HfSnSiGeO8 (Cm)

HfSnSiGeO8 was derived from HfTiGe2O8 (Cm; itself made from TiO2 by substitution) by replacing Ti by Sn, then replacing 50% of the Ge by Si in an ordered pattern.

How was it computed?
We optimised the atoms and lattice with plane-wave PBE in our DFT code, keeping the symmetry. We then ran the hybrid HSE06 (VASP) on the result. For comparison we relaxed it with the machine-learned potential MACE-MPA-0.

Computing times, on virtual CPUs of a shared Intel Xeon (Granite Rapids) server
Method | k-points | One run
PBE (our DFT code) | 7×7×3 | 2 min on 1 CPU
r2SCAN (VASP) | 7×7×3 | not given
HSE06 (VASP) | 4×4×2 | not given
MACE-MPA-0 | n/a | under 1 s on 1 CPU
One run is the wall time to compute the 12-atom cell from scratch, at fixed geometry with those k-points, plus any analysis of its bands, orbitals and charges, which differs between methods.

A machine-learned potential finds that this structure, once disturbed, distorts and gains at least 7 meV per atom.

Where are the atoms?
data_HfSnSiGeO8
_symmetry_space_group_name_H-M 'Cm'
_symmetry_Int_Tables_number 8
_cell_length_a 10.532
_cell_length_b 3.856
_cell_length_c 7.585
_cell_angle_alpha 90
_cell_angle_beta 111.07
_cell_angle_gamma 90
loop_
_atom_site_label
_atom_site_fract_x
_atom_site_fract_y
_atom_site_fract_z
O1 0.9495 0 0.2295
O2 0.2356 0 0.1146
O3 0.588 0 0.0404
O4 0.7881 0 0.378
O5 0.9458 0 0.7185
O6 0.1748 0 0.5896
O7 0.519 0 0.5133
O8 0.7979 0 0.915
Sn1 0.7325 0 0.6218
Si1 0.7675 0 0.1289
Ge1 0.9798 0 0.4905
Hf1 0.0215 0 0.01

What is known of its stability?
At 0 K, PBE finds it unstable, with imaginary vibration at the zone centre (down to 220i cm⁻¹).

What does the calculation predict?
Method | Band gap (eV) | Formation energy (eV/atom) | Volume per atom (Å³) | Harmonic-mean electron mass (m_e)
PBE | 2.28 | −2.218 | 11.98 | 0.408
HSE06 | 3.93 | n/a | n/a | n/a
MACE-MPA-0 | n/a | −2.420 | 11.95 | n/a

In PBE the gap is indirect; the valence edge is mainly O p.